Crystal record: NaBiGe2P4 (I-4)

The starting structure is that of MgGeP2 (I-42d), with Mg replaced by equal parts of Na and Bi in one ordered arrangement.

Structure relaxed by PBE in the program GPAW. Also run on that structure: the hybrid HSE06@PBE (GPAW). Relaxed separately: the machine-learned potential PET-OMat-S.

Computing times, on virtual CPUs of a shared server
Method | k-points | One run
PBE (GPAW) | 8×8×8 | 2.1 min on 4 CPUs
HSE06@PBE (GPAW) | 4×4×4 | 5.1 min on 2 CPUs
PET-OMat-S | n/a | under 1 s on 1 CPU
One run is the wall time to compute the 8-atom cell from scratch, at fixed geometry with those k-points, plus any analysis of its bands, orbitals and charges, which differs between methods.

A machine-learned potential finds that this structure, once disturbed, distorts and gains at least 30 meV per atom. Spin-orbit coupling is left out of the properties listed below, though the crystal holds Bi. The formation energy's elemental references include orthorhombic P.

Property | PBE | HSE06@PBE | PET-OMat-S
Band gap (eV) | 0.16 | 0.44 | n/a
Formation energy (eV/atom) | 0.007 | n/a | 0.016
Volume per atom (Å³) | 24.11 | n/a | 24.33

At 0 K, PET-OMat-S finds it unstable against strain.

data_NaBiGe2P4
_symmetry_space_group_name_H-M 'I-4'
_symmetry_Int_Tables_number 82
_cell_length_a 6.521
_cell_length_b 6.521
_cell_length_c 9.07
_cell_angle_alpha 90
_cell_angle_beta 90
_cell_angle_gamma 90
loop_
_atom_site_label
_atom_site_fract_x
_atom_site_fract_y
_atom_site_fract_z
Na1 0 0 0.5
P1 0.1918 0.2582 0.1117
Ge1 0 0 0
Ge2 0 0.5 0.25
Bi1 0.5 0 0.25

Na has 4 P at 2.75 Å; Ge has 4 P at 2.33 to 2.37 Å; Bi has 4 P at 2.91 Å.